Relaxed structures: PbZnTe2

In PbZnTe2, every Te atom was replaced by S or Se. Each began in the structure of PbZnTe2, and the atoms and the lattice relaxed within its symmetry.

PbZnTe2 (P-6m2), unstable to distortion according to a learned potential, relaxed in rev-vdW-DF2 (Quantum ESPRESSO) (doubtful):
{"group": "P-6m2", "cell": {"a": 4.349, "c": 18.711}, "sites": [["Pb", "2h", "1/3", "2/3", 0.3977], ["Te", "2g", 0, 0, 0.3089], ["Te", "2h", "1/3", "2/3", 0.127], ["Zn", "2g", 0, 0, 0.1011]]}
